Relaxed structures: CdBiS2Br

One point defect at a time was put into CdBiS2Br: S vacancy (4-fold site); Bi vacancy. The perfect cell has 30 atoms. Its lattice was held, and the atoms relaxed.

CdBiS2Br (C2/m), relaxed in PBEsol (VASP):
{"group": "C2/m", "cell": {"a": 12.902, "b": 4.001, "c": 9.423, "beta": 91.53}, "sites": [["Bi", "4i", 0.2222, 0.5, 0.3011], ["Br", "4i", 0.141, 0.5, 0.9293], ["Cd", "2a", 0, 0, 0], ["Cd", "2c", 0, 0, 0.5], ["S", "4i", 0.0821, 0, 0.2546], ["S", "4i", 0.1444, 0.5, 0.5548]]}

A neutral S vacancy (4-fold site) in CdBiS2Br (C2/m), 30-atom cell, relaxed in r2SCAN (VASP):
29
Lattice="6.5378 -6.0473 0.0116 -6.5378 -6.0473 -0.0116 0.2776 0 -9.6491" pbc="T T T"
Cd -6.197 -6.047 -9.576
Br -1.556 -10.163 -9.062
Br -1.556 -1.932 -9.062
Br -1.559 -6.047 -8.985
S 1.245 -8.089 -7.158
S -5.128 -6.047 -7.249
S 1.245 -4.006 -7.158
Bi 2.995 -6.047 -6.724
Bi -3.471 -8.068 -6.621
Bi -3.471 -4.026 -6.621
S -1.691 -10.195 -5.316
S -1.692 -6.047 -5.323
S -1.691 -1.9 -5.316
Cd -6.366 -6.047 -4.966
Cd 0.142 -8.141 -4.763
Cd 0.142 -3.953 -4.763
S 1.954 -10.14 -4.294
S 1.999 -6.047 -4.287
S 1.954 -1.954 -4.294
Bi 3.843 -7.736 -2.904
Bi -2.709 -6.047 -2.921
Bi 3.843 -4.358 -2.904
S -1.027 -8.13 -2.466
S -1.027 -3.965 -2.466
Br 1.718 -10.123 -0.792
Br 1.718 -1.971 -0.792
Br 1.808 -6.047 -0.655
Cd -0.026 -8.07 -0.024
Cd -0.026 -4.025 -0.024

A neutral S vacancy (4-fold site) in CdBiS2Br (C2/m), 30-atom cell, relaxed in PBEsol (VASP):
29
Lattice="6.4511 -6.0015 0.0134 -6.4511 -6.0015 -0.0134 0.2708 0 -9.4195" pbc="T T T"
Cd -6.138 -6.001 -9.38
Br -1.584 -10.091 -8.859
Br -1.584 -1.912 -8.859
Br -1.59 -6.001 -8.776
S -5.09 -6.001 -7.07
S 1.235 -8.032 -7.006
S 1.235 -3.971 -7.006
Bi 3.023 -6.001 -6.606
Bi -3.382 -7.995 -6.504
Bi -3.382 -4.008 -6.504
S -1.668 -10.106 -5.215
S -1.673 -6.001 -5.211
S -1.668 -1.896 -5.215
Cd -6.287 -6.001 -4.786
Cd 0.151 -8.063 -4.651
Cd 0.151 -3.94 -4.651
S 1.952 -10.05 -4.158
S 1.966 -6.001 -4.189
S 1.952 -1.953 -4.158
Bi 3.768 -7.693 -2.792
Bi -2.742 -6.001 -2.816
Bi 3.768 -4.31 -2.792
S -1.024 -8.08 -2.393
S -1.024 -3.923 -2.393
Br 1.724 -10.052 -0.778
Br 1.724 -1.951 -0.778
Br 1.804 -6.001 -0.661
Cd -0.027 -8.009 -0.008
Cd -0.027 -3.994 -0.008

A neutral Bi vacancy in CdBiS2Br (C2/m), 30-atom cell, relaxed in r2SCAN (VASP):
29
Lattice="6.5378 -6.0473 0.0116 -6.5378 -6.0473 -0.0116 0.2776 0 -9.6491" pbc="T T T"
Br -1.514 -10.048 -9.009
Br -1.514 -2.047 -9.009
Br -1.472 -6.047 -8.226
S 1.193 -8.044 -7.258
S 1.193 -4.051 -7.258
S -5.356 -6.047 -7.138
Bi -3.642 -8.145 -6.683
Bi 2.959 -6.047 -6.679
Bi -3.642 -3.95 -6.683
S -1.584 -6.047 -5.999
S -1.763 -10.064 -5.336
S -1.763 -2.03 -5.336
Cd 0.194 -8.12 -4.737
Cd -6.353 -6.047 -4.724
Cd 0.194 -3.975 -4.737
S 1.963 -10.062 -4.282
S 1.883 -6.047 -4.344
S 1.963 -2.032 -4.282
Bi 3.836 -8.225 -2.904
Bi 3.836 -3.869 -2.904
S -1.071 -7.943 -2.492
S -1.071 -4.152 -2.492
S 5.506 -6.047 -2.443
Br 1.986 -10.223 -0.628
Br 1.738 -6.047 -0.642
Br 1.986 -1.871 -0.628
Cd 0.177 -8.286 -0.252
Cd 0.177 -3.809 -0.252
Cd 6.529 -6.047 0.001

A neutral Bi vacancy in CdBiS2Br (C2/m), 30-atom cell, relaxed in PBEsol (VASP):
29
Lattice="6.4511 -6.0015 0.0134 -6.4511 -6.0015 -0.0134 0.2708 0 -9.4195" pbc="T T T"
Cd 6.7 -6.001 -9.403
Br -1.545 -9.971 -8.792
Br -1.545 -2.032 -8.792
Br -1.445 -6.001 -8.052
S 1.16 -7.974 -7.105
S 1.16 -4.029 -7.105
S -5.273 -6.001 -6.985
Bi -3.551 -8.105 -6.57
Bi 2.974 -6.001 -6.562
Bi -3.551 -3.898 -6.57
S -1.567 -6.001 -5.821
S -1.746 -9.996 -5.222
S -1.746 -2.007 -5.222
Cd 0.194 -8.053 -4.605
Cd -6.268 -6.001 -4.619
Cd 0.194 -3.95 -4.605
S 1.934 -9.98 -4.165
S 1.892 -6.001 -4.212
S 1.934 -2.023 -4.165
Bi 3.725 -8.153 -2.789
Bi 3.725 -3.85 -2.789
S -1.104 -7.828 -2.416
S 5.428 -6.001 -2.369
S -1.104 -4.175 -2.416
Br 1.987 -10.149 -0.614
Br 1.793 -6.001 -0.635
Br 1.987 -1.854 -0.614
Cd 0.184 -8.216 -0.262
Cd 0.184 -3.787 -0.262
